Monoclinic Co4HfZrSi4 from first principles

The starting structure is that of Co2ZrSi2 (I4/mmm), with 1/2 of the Zr replaced by Hf in one ordered arrangement.

Method
PBEsol: plane-wave DFT (GPAW), gave the structure
PET-OMat-S: machine-learned potential, relaxed for itself

Computing times, on virtual CPUs of a shared server
Method | k-points | One run
PBEsol (GPAW) | 9×9×4 | 9.3 min on 8 CPUs
r2SCAN (Quantum ESPRESSO) | 9×9×4 | not given
PET-OMat-S | n/a | under 1 s on 1 CPU
One run is the wall time to compute the 10-atom cell from scratch, at fixed geometry with those k-points, plus any analysis of its bands, orbitals and charges, which differs between methods.

The density of states is a broadened average over interpolated bands, and can be 20% or more from the value at the Fermi level itself. The properties listed below are for a state with no moment on Co.

Structure
The crystal is monoclinic (C2/m). Its primitive cell in POSCAR format:
Co4HfZrSi4
1.0
5.4588 0.0016 0.0018
4.2007 3.4861 0.0018
-2.5144 -0.9079 6.9071
Si Co Zr Hf
4 4 1 1
Direct
0.3785 0.3785 0.1891
0.6214 0.6214 0.3106
0.3786 0.3786 0.6894
0.6215 0.6215 0.8109
0.2506 0.2506 0.3756
0.7506 0.7506 0.1256
0.2494 0.2494 0.8744
0.7494 0.7494 0.6244
0 0 0
0 0 0.5

Properties
Formation energy (eV/atom): PBEsol gives −0.851, PET-OMat-S gives −0.778
Volume per atom (Å³): PBEsol gives 13.14, PET-OMat-S gives 13.46
Bulk modulus (GPa): PET-OMat-S gives 180
Density of states at E_F (states/eV per atom): PBEsol gives 0.52

It has no band gap in PBEsol, and the states at the Fermi level are mainly Co d.

Stability
At 0 K, PET-OMat-S finds no imaginary vibration in a supercell of 80 atoms.